Crystal record: Co4GeP (P-6m2)

This crystal was modelled from Co4GaBi (P-6m2; itself made from Co2Ge by substitution) by replacing Ga by Ge, then replacing Bi by P.

How was it computed?
PBE: plane-wave DFT (Quantum ESPRESSO), gave the structure
SevenNet-0: machine-learned potential, relaxed for itself

Computing times, on virtual CPUs of a shared server
Method | k-points | One run
PBE (Quantum ESPRESSO) | 11×11×8 | 72 s on 6 CPUs
SevenNet-0 | n/a | under 1 s on 1 CPU
One run is the wall time to compute the 6-atom cell from scratch, at fixed geometry with those k-points, plus any analysis of its bands, orbitals and charges, which differs between methods.

A machine-learned potential finds that this structure, once disturbed, distorts and gains at least 109 meV per atom. The density of states is a broadened average over interpolated bands, and can be 20% or more from the value at the Fermi level itself. The properties listed below are for a state with no moment on Co. The formation energy's elemental references include orthorhombic P.

Where are the atoms?
data_Co4GeP
_symmetry_space_group_name_H-M 'P-6m2'
_symmetry_Int_Tables_number 187
_cell_length_a 3.898
_cell_length_b 3.898
_cell_length_c 4.987
_cell_angle_alpha 90
_cell_angle_beta 90
_cell_angle_gamma 120
loop_
_atom_site_label
_atom_site_fract_x
_atom_site_fract_y
_atom_site_fract_z
Co1 0.3333 0.6667 0
Co2 0.6667 0.3333 0.2449
Co3 0 0 0.5
Ge1 0.3333 0.6667 0.5
P1 0 0 0

What is known of its stability?
At 0 K, SevenNet-0 finds it unstable against strain.

What does the calculation predict?
Property | Method and value
Formation energy (eV/atom) | PBE gives −0.143, SevenNet-0 gives −0.218
Volume per atom (Å³) | PBE gives 10.94, SevenNet-0 gives 11.07
Density of states at E_F (states/eV per atom) | PBE gives 0.88

It has no band gap in PBE, and the states at the Fermi level are mainly Co d.